Relaxed structures: Sn3GeO8

In Sn3GeO8, every Ge atom was replaced by Si or Hf. Each began in the structure of Sn3GeO8, and the atoms and the lattice relaxed within its symmetry.

Sn3GeO8 (C2/m), relaxed in PBE (VASP):
{"group": "C2/m", "cell": {"a": 9.44, "b": 6.328, "c": 4.767, "beta": 90.23}, "sites": [["Ge", "2a", 0, 0, 0], ["O", "4i", 0.1451, 0.5, 0.3222], ["O", "4i", 0.1518, 0, 0.2858], ["O", "8j", 0.0945, 0.233, 0.8146], ["Sn", "2b", 0, 0.5, 0], ["Sn", "4f", 0.25, 0.25, 0.5]]}

Sn3SiO8 (C2/m), held on the lattice of Sn3GeO8, relaxed in PBE (VASP):
{"group": "C2/m", "cell": {"a": 9.442, "b": 6.328, "c": 4.766, "beta": 90.22}, "sites": [["O", "4i", 0.1414, 0.5, 0.3296], ["O", "4i", 0.1515, 0, 0.2748], ["O", "8j", 0.0906, 0.2196, 0.8192], ["Si", "2a", 0, 0, 0], ["Sn", "2b", 0, 0.5, 0], ["Sn", "4f", 0.25, 0.25, 0.5]]}
